Relaxed structures: VC

In VC, one C atom in 16 was replaced by N, P or S. All runs used one cell of 32 atoms, in which the atoms and the lattice relaxed.

N substituting for C in VC (Fm-3m), 1 in 16, relaxed in r2SCAN (VASP):
{"group": "Im-3m", "cell": {"a": 8.293}, "sites": [["C", "6b", 0, 0, 0.5], ["C", "24h", 0, 0.2496, 0.2496], ["N", "2a", 0, 0, 0], ["V", "8c", 0.25, 0.25, 0.25], ["V", "12d", 0, 0.25, 0.5], ["V", "12e", 0, 0, 0.2571]]}

N substituting for C in VC (Fm-3m), 1 in 16, relaxed in PBEsol (VASP):
{"group": "Im-3m", "cell": {"a": 8.235}, "sites": [["C", "6b", 0, 0, 0.5], ["C", "24h", 0, 0.2496, 0.2496], ["N", "2a", 0, 0, 0], ["V", "8c", 0.25, 0.25, 0.25], ["V", "12d", 0, 0.25, 0.5], ["V", "12e", 0, 0, 0.256]]}

P substituting for C in VC (Fm-3m), 1 in 16, relaxed in r2SCAN (VASP):
{"group": "Im-3m", "cell": {"a": 8.392}, "sites": [["C", "6b", 0, 0, 0.5], ["C", "24h", 0, 0.25, 0.25], ["P", "2a", 0, 0, 0], ["V", "8c", 0.25, 0.25, 0.25], ["V", "12d", 0, 0.25, 0.5], ["V", "12e", 0, 0, 0.2719]]}

P substituting for C in VC (Fm-3m), 1 in 16, relaxed in PBEsol (VASP):
{"group": "Im-3m", "cell": {"a": 8.332}, "sites": [["C", "6b", 0, 0, 0.5], ["C", "24h", 0, 0.2497, 0.2497], ["P", "2a", 0, 0, 0], ["V", "8c", 0.25, 0.25, 0.25], ["V", "12d", 0, 0.25, 0.5], ["V", "12e", 0, 0, 0.2717]]}

S substituting for C in VC (Fm-3m), 1 in 16, relaxed in r2SCAN (VASP):
{"group": "Im-3m", "cell": {"a": 8.395}, "sites": [["C", "6b", 0, 0, 0.5], ["C", "24h", 0, 0.2497, 0.2497], ["S", "2a", 0, 0, 0], ["V", "8c", 0.25, 0.25, 0.25], ["V", "12d", 0, 0.25, 0.5], ["V", "12e", 0, 0, 0.2751]]}

S substituting for C in VC (Fm-3m), 1 in 16, relaxed in PBEsol (VASP):
{"group": "Im-3m", "cell": {"a": 8.333}, "sites": [["C", "6b", 0, 0, 0.5], ["C", "24h", 0, 0.2495, 0.2495], ["S", "2a", 0, 0, 0], ["V", "8c", 0.25, 0.25, 0.25], ["V", "12d", 0, 0.25, 0.5], ["V", "12e", 0, 0, 0.2741]]}
